Relaxed structures: Sn3Ge3Si2

One point defect at a time was put into Sn3Ge3Si2: Si vacancy (site 2 of 2); Sn vacancy (next to 1 Ge and 3 Sn). The perfect cell has 32 atoms. Its lattice was held, and the atoms relaxed.

A neutral Sn vacancy (next to 1 Ge and 3 Sn) in Sn3Ge3Si2 (R3m), 32-atom cell, relaxed in r2SCAN (VASP):
{"group": "R3m", "cell": {"a": 8.384, "c": 41.76}, "sites": [["Ge", "3a", 0, 0, 0.2516], ["Ge", "3a", 0, 0, 0.3126], ["Ge", "3a", 0, 0, 0.8037], ["Ge", "9b", 0.0023, 0.5011, 0.3103], ["Ge", "9b", 0.0063, 0.5032, 0.8151], ["Ge", "9b", 0.167, 0.3339, 0.584], ["Si", "3a", 0, 0, 0.5668], ["Si", "3a", 0, 0, 0.9941], ["Si", "9b", 0.0001, 0.5, 0.5667], ["Si", "9b", 0.1684, 0.3367, 0.3292], ["Sn", "3a", 0, 0, 0.0565], ["Sn", "3a", 0, 0, 0.504], ["Sn", "9b", 0.0205, 0.5102, 0.5035], ["Sn", "9b", 0.1758, 0.3515, 0.0852], ["Sn", "9b", 0.2048, 0.4095, 0.3919]]}

A neutral Sn vacancy (next to 1 Ge and 3 Sn) in Sn3Ge3Si2 (R3m), 32-atom cell, relaxed in PBEsol (GPAW):
{"group": "R3m", "cell": {"a": 8.344, "c": 41.776}, "sites": [["Ge", "3a", 0, 0, 0.2512], ["Ge", "3a", 0, 0, 0.3125], ["Ge", "3a", 0, 0, 0.8009], ["Ge", "9b", 0.0021, 0.501, 0.3106], ["Ge", "9b", 0.0067, 0.5034, 0.8151], ["Ge", "9b", 0.1671, 0.3343, 0.5841], ["Si", "3a", 0, 0, 0.5672], ["Si", "3a", 0, 0, 0.9946], ["Si", "9b", 0.001, 0.5005, 0.5664], ["Si", "9b", 0.1682, 0.3363, 0.3294], ["Sn", "3a", 0, 0, 0.0572], ["Sn", "3a", 0, 0, 0.5045], ["Sn", "9b", 0.0253, 0.5126, 0.5032], ["Sn", "9b", 0.1791, 0.3582, 0.0854], ["Sn", "9b", 0.2069, 0.4137, 0.3921]]}
